Crystal record: La5PdSn2 (I4/mmm)

This crystal was derived from Pd3Sn (Pm-3m) by replacing 83.3% of the Pd by La in an ordered pattern.

Structure relaxed by PBEsol in the program VASP. Also run on that structure: LAK (VASP). Relaxed separately: the machine-learned potential PET-OMAD-S.

Computing times, on virtual CPUs of a shared Intel Xeon server
Method | k-points | One run
PBEsol (VASP) | 9×9×9 | not given
LAK (VASP) | 9×9×9 | not given
PET-OMAD-S | n/a | under 1 s on 1 CPU
PBEsol+DMFT (w2dynamics) | 6×6×6 | 13 min on 4 CPUs
One run is the wall time to compute the 8-atom cell from scratch, at fixed geometry with those k-points, plus any analysis of its bands, orbitals and charges, which differs between methods. DMFT's k-points and times are for primitive cells, which can have fewer atoms, and one run covers its bands and all the iterations of its loop.

A machine-learned potential finds that this structure, once disturbed, distorts and gains at least 36 meV per atom. The density of states is a broadened average over interpolated bands, and can be 20% or more from the value at the Fermi level itself.

The crystal is tetragonal (I4/mmm). Its primitive cell in POSCAR format:
La5PdSn2
1.0
4.9594 0 4.5457
0 4.9594 4.5457
-4.9594 0 4.5457
La Pd Sn
5 1 2
Direct
0 0.5 0
0.5 0.5 0.5
0.5 0 0
0 0 0.5
0 0.5 0.5
0.5 0.5 0
0 0 0
0.5 0 0.5

Property | PBEsol | PET-OMAD-S | LAK
Formation energy (eV/atom) | −0.521 | −0.610 | n/a
Volume per atom (Å³) | 27.95 | 28.14 | n/a
Bulk modulus (GPa) | 55 | 52 | n/a
Density of states within 0.4 eV of E_F (states/eV per atom) | 1.07 | n/a | 0.98
Shear modulus (GPa) | 21 | 17 | n/a
Debye temperature from elasticity (K) | 182 | 166 | n/a

It has no band gap in PBEsol. LDA in the program GPAW has no result, as it didn't converge within the allowed steps. Dynamical mean-field theory (PBEsol+DMFT in w2dynamics; U = 5.1 eV and J = 0.7 eV on Pd d; no 4f states) describes the paramagnet at 600 K. Such results depend on U and J. The paramagnet is a Fermi liquid. It has a mass enhancement of 1.0 and no large unscreened d moment.

At 0 K, PBEsol finds it unstable, with imaginary vibration at the zone centre (down to 48i cm⁻¹).